Orthorhombic Ti2GeSi from first principles

This crystal was modelled from Sn2GeSi (C222; itself made from Sn by substitution) by replacing Sn by Ti.

Method
PBEsol: plane-wave DFT (VASP), gave the structure
PET-MAD-S 1.6: machine-learned potential, relaxed for itself
r2SCAN: meta-GGA DFT (VASP), relaxed for itself

Computing times, on virtual CPUs of a shared Intel Xeon server
Method | k-points | One run
PBEsol (VASP) | 13×13×5 | 78 s on 1 CPU
r2SCAN (VASP) | 13×13×5 | 3.7 min on 2 CPUs
PET-MAD-S 1.6 | n/a | under 1 s on 1 CPU
One run is the wall time to compute the 4-atom cell from scratch, at fixed geometry with those k-points, plus any analysis of its bands, orbitals and charges, which differs between methods.

A machine-learned potential finds that this structure, once disturbed, distorts and gains at least 200 meV per atom. The Fermi velocity is from interpolated bands, which at times puts it 10 to 20% too low. The density of states is a broadened average over interpolated bands, and can be 20% or more from the value at the Fermi level itself.

Structure
data_Ti2GeSi
_symmetry_space_group_name_H-M 'C222'
_symmetry_Int_Tables_number 21
_cell_length_a 2.735
_cell_length_b 6.829
_cell_length_c 6.857
_cell_angle_alpha 90
_cell_angle_beta 90
_cell_angle_gamma 90
loop_
_atom_site_label
_atom_site_fract_x
_atom_site_fract_y
_atom_site_fract_z
Si1 0 0.5 0
Ge1 0 0 0.5
Ti1 0.25 0.75 0.2452

Properties
Property | Method and value
Formation energy (eV/atom) | PBEsol gives −0.351, PET-MAD-S 1.6 gives −0.233
Volume per atom (Å³) | PBEsol gives 16.01, PET-MAD-S 1.6 gives 16.34, r2SCAN gives 16.49
Density of states at E_F (states/eV per atom) | PBEsol gives 0.39, r2SCAN gives 0.35
Mean Fermi velocity (10⁵ m/s) | PBEsol gives 3.7, r2SCAN gives 3.8

It has no band gap in PBEsol, and the states at the Fermi level are mainly Ti d.

Stability
At 0 K, PET-MAD-S 1.6 finds it unstable, with imaginary vibration at the zone centre (down to 132i cm⁻¹).